Relaxed structures: Co2PtNiSi4

In Co2PtNiSi4, every Co atom was replaced by Ti, V, Ru or Ir. Each began in the structure of Co2PtNiSi4, and the atoms and the lattice relaxed within its symmetry.

Ru2PtNiSi4 (Pm), relaxed in PBE (VASP):
{"group": "Pm", "cell": {"a": 5.547, "b": 3.128, "c": 6.351, "beta": 90.05}, "sites": [["Ni", "1b", 0.4962, 0.5, 0.2911], ["Pt", "1a", 0.5042, 0, 0.6952], ["Ru", "1a", 0.0027, 0, 0.802], ["Ru", "1b", 0.9957, 0.5, 0.2034], ["Si", "1a", 0.1807, 0, 0.4403], ["Si", "1a", 0.6879, 0, 0.0698], ["Si", "1b", 0.3082, 0.5, 0.9457], ["Si", "1b", 0.8245, 0.5, 0.5525]]}

Ir2PtNiSi4 (Pm), held on the lattice of Co2PtNiSi4, relaxed in PBE (VASP):
{"group": "Pm", "cell": {"a": 5.215, "b": 3.356, "c": 5.842, "beta": 90.57}, "sites": [["Ir", "1a", 0.0064, 0, 0.8055], ["Ir", "1b", 0.9915, 0.5, 0.1973], ["Ni", "1b", 0.4913, 0.5, 0.3018], ["Pt", "1a", 0.5084, 0, 0.6864], ["Si", "1a", 0.1744, 0, 0.4187], ["Si", "1a", 0.6746, 0, 0.0899], ["Si", "1b", 0.3233, 0.5, 0.931], ["Si", "1b", 0.83, 0.5, 0.5694]]}
